Relaxed structures: NbVO5

The amount of Mo in NbVO5 was varied, by putting it in place of one Nb atom in cells of 56 and 28 atoms. In each cell the atoms and the lattice relaxed.

NbVO5 (Pmn21), relaxed in HSE06:
{"group": "Pmn2_1", "cell": {"a": 3.693, "b": 4.071, "c": 12.215}, "sites": [["Nb", "2a", 0, 0.0836, 0.1478], ["O", "2a", 0, 0.0098, 0.992], ["O", "2a", 0, 0.4847, 0.8512], ["O", "2a", 0, 0.5116, 0.1447], ["O", "2a", 0, 0.9886, 0.321], ["O", "2a", 0, 0.9956, 0.6901], ["V", "2a", 0, 0.1022, 0.8532]]}

NbVO5 (Pmn21), relaxed in PBEsol:
{"group": "Pmn2_1", "cell": {"a": 3.695, "b": 3.993, "c": 12.316}, "sites": [["Nb", "2a", 0, 0.0755, 0.1476], ["O", "2a", 0, 0.0132, 0.9924], ["O", "2a", 0, 0.4976, 0.85], ["O", "2a", 0, 0.5205, 0.1446], ["O", "2a", 0, 0.9894, 0.3215], ["O", "2a", 0, 0.9958, 0.6907], ["V", "2a", 0, 0.0993, 0.8532]]}

NbVO5 (Pmn21), relaxed in HISS:
{"group": "Pmn2_1", "cell": {"a": 3.687, "b": 4.011, "c": 12.181}, "sites": [["Nb", "2a", 0, 0.079, 0.1479], ["O", "2a", 0, 0.0102, 0.9918], ["O", "2a", 0, 0.4859, 0.8507], ["O", "2a", 0, 0.5137, 0.145], ["O", "2a", 0, 0.988, 0.3208], ["O", "2a", 0, 0.9952, 0.6905], ["V", "2a", 0, 0.1014, 0.8532]]}

Mo substituting for Nb in NbVO5 (Pmn21), 12.5% Mo, spin-polarized, relaxed in HSE06:
56
Lattice="0 8.1586 -0.0094 7.399 -4.0793 0.0048 0.0001 0.0146 -12.1876" pbc="T T T"
O 0.185 0.081 -12.109
O 3.89 -1.984 -10.413
Mo 0.185 0.349 -10.388
Nb 3.882 0.353 -10.401
O 3.879 2.095 -10.418
Nb 3.887 4.433 -10.405
Nb 0.185 4.504 -10.371
O 0.185 6.237 -10.384
O 0.185 2.037 -10.348
O 1.994 0.029 -9.907
O 5.738 0.035 -9.888
O 2.031 4.114 -9.893
O 5.775 4.108 -9.912
O 0.185 -0.039 -8.295
O 3.867 -0.042 -8.294
O 0.185 4.043 -8.291
O 3.902 4.037 -8.299
O 5.732 -1.965 -7.925
V 2.033 -0.409 -7.877
V 5.728 -0.407 -7.893
O 2.037 2.114 -7.93
O 5.736 2.111 -7.917
V 2.041 3.672 -7.897
V 5.736 3.67 -7.881
O 2.033 6.19 -7.921
O 2.024 -0.035 -6.197
O 5.733 -0.037 -6.208
O 2.036 4.043 -6.213
O 5.745 4.044 -6.201
O 5.746 -2.089 -4.335
Nb 2.046 -0.34 -4.273
Nb 5.746 -0.347 -4.291
O 2.023 1.99 -4.34
O 5.734 2.002 -4.338
Nb 2.023 3.732 -4.296
Nb 5.723 3.739 -4.277
O 2.035 6.081 -4.343
O 0.185 -0.011 -3.771
O 3.904 -0.007 -3.81
O 0.185 4.087 -3.797
O 3.865 4.073 -3.814
O 2.111 0.024 -2.18
O 5.751 0.041 -2.195
O 2.018 4.121 -2.199
O 5.658 4.104 -2.185
O 3.891 -2.109 -1.815
V 3.877 0.412 -1.801
V 0.185 0.458 -1.843
O 0.185 2.025 -1.791
O 3.877 1.97 -1.819
V 0.185 4.479 -1.78
V 3.892 4.491 -1.806
O 0.185 6.041 -1.781
O 3.919 0.033 -0.088
O 0.185 4.122 -0.058
O 3.85 4.112 -0.092

Mo substituting for Nb in NbVO5 (Pmn21), 12.5% Mo, spin-polarized, relaxed in PBEsol:
56
Lattice="0 7.9932 -0.0064 7.4091 -3.9966 0.0032 0.0001 0.0097 -12.2492" pbc="T T T"
O 0.185 0.105 -12.226
O 3.9 -1.906 -10.459
Nb 3.889 0.314 -10.453
O 3.88 2.09 -10.462
Nb 3.891 4.31 -10.456
O 0.185 6.134 -10.454
Mo 0.185 0.328 -10.433
O 0.185 2.048 -10.41
Nb 0.185 4.371 -10.433
O 2.011 0.006 -9.971
O 5.768 4.002 -9.974
O 5.749 0.025 -9.93
O 2.031 4.022 -9.933
O 0.185 -0.028 -8.361
O 3.874 -0.039 -8.317
O 0.185 3.958 -8.314
O 3.906 3.957 -8.32
O 5.74 -1.985 -7.983
O 2.039 2.011 -7.986
O 5.748 2.014 -7.981
O 2.032 6.01 -7.984
V 2.046 -0.391 -7.932
V 5.742 -0.394 -7.933
V 2.038 3.602 -7.937
V 5.734 3.605 -7.936
O 5.736 -0.053 -6.227
O 1.997 -0.05 -6.223
O 2.043 3.943 -6.231
O 5.783 3.947 -6.226
O 2.022 1.912 -4.352
O 5.741 1.92 -4.362
O 2.038 5.916 -4.365
O 5.757 -2.084 -4.349
Nb 2.039 -0.303 -4.305
Nb 5.749 -0.307 -4.307
Nb 2.031 3.689 -4.31
Nb 5.741 3.693 -4.308
O 0.185 -0.027 -3.756
O 3.896 -0.012 -3.813
O 0.185 4.003 -3.802
O 3.884 3.985 -3.816
O 2.081 0.025 -2.162
O 5.759 0.051 -2.197
O 2.02 4.047 -2.201
O 5.698 4.021 -2.166
O 3.907 -2.006 -1.842
V 0.185 0.396 -1.806
V 3.871 0.4 -1.813
O 0.185 1.985 -1.814
O 3.872 1.991 -1.845
V 0.185 4.399 -1.794
V 3.908 4.396 -1.816
O 0.185 5.994 -1.789
O 3.923 0.049 -0.088
O 0.185 4.034 -0.064
O 3.857 4.045 -0.091

Mo substituting for Nb in NbVO5 (Pmn21), 12.5% Mo, spin-polarized, relaxed in r2SCAN:
56
Lattice="0 8.0641 -0.0078 7.4152 -4.032 0.004 0.0001 0.012 -12.2721" pbc="T T T"
O 0.185 0.101 -12.22
O 3.897 -1.932 -10.48
Mo 0.185 0.344 -10.463
Nb 3.892 0.334 -10.475
O 3.889 2.1 -10.484
Nb 0.185 4.428 -10.45
Nb 3.894 4.366 -10.479
O 0.185 6.182 -10.463
O 0.185 2.055 -10.419
O 2.006 0.02 -9.983
O 5.752 0.026 -9.953
O 2.034 4.058 -9.957
O 5.781 4.052 -9.987
O 0.185 -0.029 -8.357
O 3.876 -0.037 -8.339
O 0.185 3.997 -8.335
O 3.91 3.995 -8.343
O 5.744 -1.985 -7.994
O 2.042 2.047 -7.998
O 5.752 2.048 -7.991
O 2.034 6.08 -7.995
V 2.04 -0.399 -7.937
V 5.743 -0.402 -7.946
V 2.043 3.63 -7.95
V 5.747 3.633 -7.94
O 2.014 -0.046 -6.236
O 5.744 -0.049 -6.244
O 2.042 3.983 -6.248
O 5.772 3.986 -6.24
O 5.765 -2.094 -4.36
O 2.021 1.938 -4.364
O 5.744 1.946 -4.371
O 2.042 5.978 -4.375
Nb 2.047 -0.324 -4.309
Nb 5.757 -0.328 -4.321
Nb 2.029 3.704 -4.325
Nb 5.739 3.708 -4.313
O 0.185 -0.027 -3.776
O 3.908 -0.01 -3.829
O 0.185 4.045 -3.816
O 3.878 4.022 -3.832
O 2.106 0.019 -2.18
O 5.767 0.048 -2.203
O 2.019 4.08 -2.207
O 5.68 4.051 -2.184
O 3.91 -2.042 -1.842
V 0.185 0.419 -1.831
V 3.88 0.406 -1.812
O 0.185 2.004 -1.818
O 3.876 1.99 -1.846
V 0.185 4.441 -1.792
V 3.906 4.438 -1.816
O 0.185 6.029 -1.791
O 3.934 0.044 -0.087
O 0.185 4.072 -0.063
O 3.852 4.076 -0.091

Mo substituting for Nb in NbVO5 (Pmn21), 12.5% Mo, spin-polarized, relaxed in HISS:
56
Lattice="0 8.0344 -0.0083 7.3929 -4.0172 0.0042 0.0001 0.0129 -12.1487" pbc="T T T"
O 0.185 0.078 -12.06
O 3.881 -1.946 -10.376
Mo 0.185 0.337 -10.353
Nb 3.879 0.329 -10.364
O 3.881 2.071 -10.38
Nb 3.884 4.346 -10.369
O 0.185 2.018 -10.307
Nb 0.185 4.417 -10.331
O 0.185 6.147 -10.337
O 1.99 0.037 -9.874
O 5.733 0.031 -9.855
O 2.03 4.048 -9.859
O 5.773 4.054 -9.878
O 0.185 -0.038 -8.266
O 3.864 -0.045 -8.27
O 0.185 3.975 -8.264
O 3.898 3.972 -8.274
O 5.725 -1.942 -7.905
V 2.03 -0.4 -7.852
V 5.722 -0.399 -7.866
O 2.038 2.075 -7.909
O 5.734 2.073 -7.903
V 2.041 3.618 -7.87
V 5.733 3.618 -7.856
O 2.029 6.09 -7.907
O 2.027 -0.04 -6.181
O 5.728 -0.037 -6.191
O 2.035 3.98 -6.195
O 5.735 3.977 -6.185
O 5.74 -2.067 -4.32
Nb 2.044 -0.321 -4.256
Nb 5.741 -0.326 -4.274
O 2.023 1.95 -4.324
O 5.73 1.959 -4.321
Nb 2.021 3.692 -4.278
Nb 5.718 3.696 -4.26
O 2.032 5.976 -4.325
O 0.185 -0.013 -3.764
O 3.901 -0.012 -3.794
O 0.185 4.019 -3.779
O 3.862 4.006 -3.798
O 2.109 0.026 -2.177
O 5.743 0.045 -2.188
O 5.654 4.043 -2.182
O 2.019 4.062 -2.192
O 3.889 -2.072 -1.817
V 3.875 0.402 -1.796
V 0.185 0.451 -1.842
O 3.874 1.945 -1.822
O 0.185 2.01 -1.791
V 0.185 4.402 -1.771
V 3.888 4.419 -1.8
O 0.185 5.949 -1.78
O 3.913 0.034 -0.09
O 0.185 4.061 -0.056
O 3.85 4.051 -0.094

Mo substituting for Nb in NbVO5 (Pmn21), 25% Mo, spin-polarized, relaxed in HSE06:
28
Lattice="-3.7058 4.0798 -0.0101 -3.7058 -4.0798 0.01 -0.0001 -0.0309 12.1761" pbc="T T T"
O -7.226 0.055 0.08
Mo -3.521 -3.748 1.805
O -3.521 -2.059 1.842
Nb -3.521 0.404 1.804
O -3.521 2.137 1.805
O -5.403 0.02 2.263
O -1.638 0.02 2.263
O -7.226 -0.065 3.874
O -3.521 -0.056 3.874
O -5.377 2.093 4.242
O -5.37 -1.987 4.252
V -5.376 -0.426 4.3
V -1.665 -0.426 4.3
O -5.393 -0.063 5.968
O -1.648 -0.063 5.968
O -5.334 -2.112 7.84
O -5.412 1.968 7.83
Nb -5.361 -0.374 7.911
Nb -1.68 -0.374 7.912
O -3.521 0.025 8.323
O -7.226 -0.063 8.397
O -5.293 -0.014 9.982
O -1.748 -0.014 9.982
V -3.521 -3.686 10.34
O -3.521 -2.122 10.396
V -3.521 0.38 10.391
O -3.521 1.947 10.403
O -3.521 0.012 12.138

Mo substituting for Nb in NbVO5 (Pmn21), 25% Mo, spin-polarized, relaxed in PBEsol:
28
Lattice="-3.7121 3.995 -0.0067 -3.7121 -3.995 0.0067 -0.0001 -0.0202 12.1948" pbc="T T T"
O -7.239 0.106 0.011
Mo -3.527 -3.679 1.815
Nb -3.527 0.366 1.8
O -3.527 2.132 1.778
O -3.527 -1.96 1.851
O -5.398 0.002 2.255
O -1.655 0.002 2.255
O -3.527 -0.05 3.904
O -7.239 -0.049 3.872
O -5.387 -1.999 4.233
O -5.379 1.996 4.226
V -5.379 -0.406 4.291
V -1.675 -0.406 4.291
O -5.417 -0.07 5.99
O -1.636 -0.07 5.99
O -5.327 -2.1 7.859
Nb -5.375 -0.327 7.923
Nb -1.678 -0.327 7.923
O -5.439 1.895 7.852
O -7.239 -0.089 8.441
O -3.527 0.036 8.381
O -5.338 0.011 10.028
O -1.716 0.011 10.028
V -3.527 -3.63 10.395
O -3.527 -2.041 10.363
V -3.527 0.39 10.406
O -3.527 1.987 10.435
O -3.527 -0.003 12.142

Mo substituting for Nb in NbVO5 (Pmn21), 25% Mo, spin-polarized, relaxed in r2SCAN:
28
Lattice="-3.7146 4.031 -0.0086 -3.7146 -4.031 0.0085 -0.0001 -0.026 12.2323" pbc="T T T"
O -7.244 0.094 0.042
Mo -3.529 -3.699 1.811
Nb -3.529 0.382 1.806
O -3.529 2.136 1.796
O -3.529 -1.99 1.862
O -5.408 0.007 2.266
O -1.65 0.007 2.266
O -7.244 -0.053 3.892
O -3.529 -0.048 3.909
O -5.386 2.03 4.243
O -5.386 -2.001 4.252
V -5.387 -0.416 4.314
V -1.671 -0.416 4.314
O -5.416 -0.07 6.003
O -1.642 -0.07 6.003
O -5.313 -2.113 7.879
Nb -5.373 -0.352 7.947
Nb -1.685 -0.352 7.947
O -5.459 1.918 7.871
O -3.529 0.054 8.38
O -7.244 -0.103 8.461
O -5.315 -0.002 10.044
O -1.742 -0.002 10.044
V -3.529 -3.664 10.414
O -3.529 -2.082 10.404
V -3.529 0.395 10.444
O -3.529 1.988 10.47
O -3.529 -0.003 12.184

Mo substituting for Nb in NbVO5 (Pmn21), 25% Mo, spin-polarized, relaxed in HISS:
28
Lattice="-3.7026 4.0157 -0.0088 -3.7026 -4.0157 0.0088 -0.0001 -0.0268 12.1425" pbc="T T T"
O -7.22 0.056 0.091
Mo -3.517 -3.695 1.801
O -3.517 -2.015 1.844
Nb -3.517 0.381 1.804
O -3.517 2.111 1.813
O -5.402 0.024 2.257
O -1.633 0.024 2.258
O -7.22 -0.061 3.866
O -3.518 -0.06 3.861
O -5.369 -1.961 4.23
O -5.369 2.055 4.221
V -5.374 -0.414 4.289
V -1.661 -0.414 4.289
O -5.381 -0.065 5.947
O -1.654 -0.065 5.947
O -5.338 -2.088 7.817
O -5.399 1.927 7.808
Nb -5.357 -0.351 7.893
Nb -1.678 -0.351 7.893
O -3.518 0.013 8.31
O -7.22 -0.056 8.369
O -5.292 -0.009 9.952
O -1.744 -0.009 9.952
V -3.518 -3.62 10.305
O -3.518 -2.063 10.359
V -3.518 0.364 10.362
O -3.518 1.917 10.367
O -3.518 0.016 12.106
